Relaxed structures: SnSiGe2

Films of SnSiGe2 with (110) faces were cut to different thicknesses. Hydrogen caps every broken bond. The in-plane lattice was held at the bulk's, and all atoms relaxed.

SnSiGe2 (I-42d), relaxed in PBEsol (GPAW):
{"group": "I-42d", "cell": {"a": 5.831, "c": 11.575}, "sites": [["Ge", "8d", 0.2174, 0.75, 0.125], ["Si", "4a", 0, 0, 0], ["Sn", "4b", 0, 0, 0.5]]}

The (110) surface of SnSiGe2 (I-42d), 4.1 Å film, hydrogen-capped, relaxed in PBEsol (GPAW):
16
Lattice="7.1062 0 0 -2.3216 6.7162 0 0 0 17.9804" pbc="T T F"
H -1.554 6.006 6.519
H -0.61 3.199 6.705
H 3.118 2.992 6.801
H 1.569 6.242 6.78
Ge 0.124 2.572 7.934
Sn 4.791 6.689 7.909
Si 2.36 3.398 8.041
Ge 2.335 5.8 8.069
Si 3.521 0.04 9.94
Ge 3.496 2.442 9.911
Ge -1.037 5.931 10.046
Sn 5.952 3.331 10.072
H 2.73 2.884 11.201
H 1.958 6.35 11.179
H -1.77 6.557 11.276
H -0.393 2.648 11.462

The (110) surface of SnSiGe2 (I-42d), 6.2 Å film, hydrogen-capped, relaxed in PBEsol (GPAW):
20
Lattice="7.1062 0 0 -2.3216 6.7162 0 0 0 20.0419" pbc="T T F"
H -0.566 3.204 6.632
H -1.58 5.955 6.567
H 3.158 3.024 6.801
H 1.533 6.233 6.827
Ge 0.142 2.582 7.88
Sn 4.766 6.699 7.93
Si 2.38 3.387 8.044
Ge 2.307 5.793 8.115
Ge 3.505 2.438 9.935
Si 3.519 0.024 10.021
Sn -1.142 3.344 10.021
Ge -1.089 5.965 10.106
Ge 2.456 6.001 11.927
Si 7.075 0.002 11.998
Sn 2.402 3.381 12.112
Ge -0.001 2.38 12.162
H -1.756 6.101 13.241
H 1.786 6.589 13.215
H -0.821 2.846 13.41
H 3.354 2.906 13.475

The (110) surface of SnSiGe2 (I-42d), 8.2 Å film, hydrogen-capped, relaxed in PBEsol (GPAW):
24
Lattice="7.1062 0 0 -2.3216 6.7162 0 0 0 22.1035" pbc="T T F"
H -0.587 3.203 6.635
H -1.55 5.956 6.61
H 3.145 3.015 6.767
H 1.543 6.243 6.828
Ge 0.136 2.589 7.88
Si 2.379 3.378 8.018
Sn 4.767 6.707 7.954
Ge 2.314 5.781 8.113
Ge 3.511 2.419 9.904
Si 3.537 0.01 10.031
Sn -1.15 3.36 10.025
Ge -1.09 5.99 10.146
Ge 2.464 5.99 11.957
Si 7.09 0.01 12.073
Sn 2.403 3.36 12.079
Ge -0.042 2.419 12.199
Ge -1.239 5.781 13.99
Si 5.932 3.378 14.086
Sn 1.214 6.707 14.149
Ge 3.689 2.589 14.224
H -0.409 3.015 15.336
H -2.01 6.243 15.275
H 2.966 3.203 15.468
H 2.003 5.956 15.494

The (110) surface of SnSiGe2 (I-42d), 10.3 Å film, hydrogen-capped, relaxed in PBEsol (GPAW):
28
Lattice="7.1062 0 0 -2.3216 6.7162 0 0 0 24.165" pbc="T T F"
H -1.54 5.962 6.608
H -0.601 3.2 6.65
H 3.135 3.005 6.768
H 1.554 6.243 6.815
Ge 0.129 2.586 7.891
Si 2.372 3.378 8.018
Sn 4.773 6.703 7.956
Ge 2.319 5.781 8.103
Ge 3.505 2.419 9.904
Si 3.542 0.012 10.018
Sn -1.156 3.357 10.037
Ge -1.079 5.988 10.147
Ge 2.483 5.988 11.938
Si 7.105 0.001 12.083
Sn 2.388 3.361 12.083
Ge -0.063 2.413 12.227
Ge -1.227 5.78 14.018
Si 5.931 3.364 14.147
Sn 1.234 6.712 14.128
Ge 3.643 2.614 14.261
Ge 0.079 2.636 16.062
Si 2.367 3.371 16.147
Sn 0.008 0.015 16.209
Ge 2.383 5.749 16.274
H -0.608 3.208 17.35
H 2.968 2.772 17.397
H 1.564 6.239 17.515
H -1.353 6.224 17.557
